Relaxed structures: TaWMoP3

One point defect at a time was put into TaWMoP3: Mo vacancy; Mo-on-W antisite; O interstitial. The perfect cell has 24 atoms. Its lattice was held, and the atoms relaxed.

A neutral Mo vacancy in TaWMoP3 (P3m1), 24-atom cell, relaxed in LDA (VASP):
{"group": "P3m1", "cell": {"a": 6.441, "c": 9.657}, "sites": [["Mo", "3d", 0.3323, 0.1661, 0.6705], ["P", "1a", 0, 0, 0.1575], ["P", "1a", 0, 0, 0.5107], ["P", "1a", 0, 0, 0.8311], ["P", "3d", 0.0121, 0.506, 0.5098], ["P", "3d", 0.0132, 0.5066, 0.828], ["P", "3d", 0.5008, 0.0017, 0.1603], ["Ta", "1b", "1/3", "2/3", 0.3364], ["Ta", "3d", 0.3397, 0.1699, 0.3361], ["W", "1b", "1/3", "2/3", 0.9948], ["W", "3d", 0.3401, 0.17, 0.9952]]}

A neutral Mo-on-W antisite in TaWMoP3 (P3m1), 24-atom cell, relaxed in LDA (VASP):
{"group": "P3m1", "cell": {"a": 6.441, "c": 9.657}, "sites": [["Mo", "1a", 0, 0, 0.6706], ["Mo", "1a", 0, 0, 0.9959], ["Mo", "3d", 0.0003, 0.5002, 0.6704], ["P", "1c", "2/3", "1/3", 0.1602], ["P", "1c", "2/3", "1/3", 0.5062], ["P", "1c", "2/3", "1/3", 0.8332], ["P", "3d", 0.1663, 0.3327, 0.8327], ["P", "3d", 0.1664, 0.3327, 0.1609], ["P", "3d", 0.1667, 0.3333, 0.5062], ["Ta", "1a", 0, 0, 0.3337], ["Ta", "3d", 0.0004, 0.5002, 0.3338], ["W", "3d", 0.0006, 0.5003, 0.996]]}

A neutral O interstitial in TaWMoP3 (P3m1), 24-atom cell, relaxed in LDA (VASP):
25
Lattice="6.4411 0 0 -3.2205 5.5781 0 0 0 9.6567" pbc="T T T"
P -2.188 4.315 1.523
O -0.822 5.103 1.537
P -0.027 1.844 1.563
P 3.209 1.868 1.576
P 1.612 4.634 1.576
Ta 1.59 2.777 3.23
Ta 3.269 0.028 3.282
Ta 6.368 0.001 3.287
Ta 4.795 2.725 3.287
P -0.008 1.855 4.922
P 3.205 1.867 4.916
P -1.619 4.643 4.878
P 1.609 4.631 4.916
Mo -1.617 2.816 6.479
Mo 1.592 2.778 6.462
Mo -3.2 5.559 6.479
Mo -0.001 5.578 6.464
P 0.01 1.865 8.002
P 3.184 1.874 7.982
P 1.605 4.609 7.982
P -1.593 4.659 8.112
W 3.369 0.086 9.549
W 6.303 0.026 9.562
W 4.784 2.657 9.562
W 1.606 2.787 9.623
